Relaxed structures: Cu2InAlO4

Biaxial strain was applied to Cu2InAlO4 in the (001) plane. Positive strain is tensile. Indices refer to the conventional cell of the ordered crystal (P2/m). On the hexagonal axes of the simpler crystal in which Al and In aren't told apart, (001) is of the type {0001}. The atoms and the rest of the lattice relaxed, so that the only stress is the imposed one.

Cu2InAlO4 (P2/m), -0.8% biaxial strain in the (001) plane, relaxed in PBE (VASP):
{"group": "P2/m", "cell": {"a": 5.431, "b": 3.079, "c": 6.057, "beta": 107.84}, "sites": [["Al", "1f", 0, 0.5, 0.5], ["Cu", "1a", 0, 0, 0], ["Cu", "1e", 0.5, 0.5, 0], ["In", "1g", 0.5, 0, 0.5], ["O", "2m", 0.0805, 0, 0.3241], ["O", "2n", 0.3572, 0.5, 0.6791]]}

Cu2InAlO4 (P2/m), -1.6% biaxial strain in the (001) plane, relaxed in PBE (VASP):
{"group": "P2/m", "cell": {"a": 5.387, "b": 3.054, "c": 6.07, "beta": 107.56}, "sites": [["Al", "1f", 0, 0.5, 0.5], ["Cu", "1a", 0, 0, 0], ["Cu", "1e", 0.5, 0.5, 0], ["In", "1g", 0.5, 0, 0.5], ["O", "2m", 0.0807, 0, 0.3236], ["O", "2n", 0.3572, 0.5, 0.6805]]}

Cu2InAlO4 (P2/m), -2.4% biaxial strain in the (001) plane, relaxed in PBE (VASP):
{"group": "P2/m", "cell": {"a": 5.343, "b": 3.029, "c": 6.084, "beta": 107.28}, "sites": [["Al", "1f", 0, 0.5, 0.5], ["Cu", "1a", 0, 0, 0], ["Cu", "1e", 0.5, 0.5, 0], ["In", "1g", 0.5, 0, 0.5], ["O", "2m", 0.081, 0, 0.3231], ["O", "2n", 0.3571, 0.5, 0.6819]]}

Cu2InAlO4 (P2/m), -2.4% biaxial strain in the (001) plane, other dimensions held, relaxed in PBE (VASP):
{"group": "P2/m", "cell": {"a": 5.343, "b": 3.029, "c": 6.029, "beta": 107.7}, "sites": [["Al", "1f", 0, 0.5, 0.5], ["Cu", "1a", 0, 0, 0], ["Cu", "1e", 0.5, 0.5, 0], ["In", "1g", 0.5, 0, 0.5], ["O", "2m", 0.0797, 0, 0.3232], ["O", "2n", 0.3573, 0.5, 0.6809]]}
